Relaxed structures: Ru2Co3Cu5

In Ru2Co3Cu5, every Cu atom was replaced by Al, Ni, Zn or Ag. Each began in the structure of Ru2Co3Cu5, and the atoms and the lattice relaxed within its symmetry.

Ru2Co3Ni5 (P-6m2), held on the lattice of Ru2Co3Cu5, spin-polarized, relaxed in PBE (VASP):
{"group": "P-6m2", "cell": {"a": 2.604, "c": 20.662}, "sites": [["Co", "1c", "1/3", "2/3", 0], ["Co", "2h", "1/3", "2/3", 0.204], ["Ni", "1f", "2/3", "1/3", 0.5], ["Ni", "2h", "1/3", "2/3", 0.4014], ["Ni", "2i", "2/3", "1/3", 0.3016], ["Ru", "2i", "2/3", "1/3", 0.1019]]}
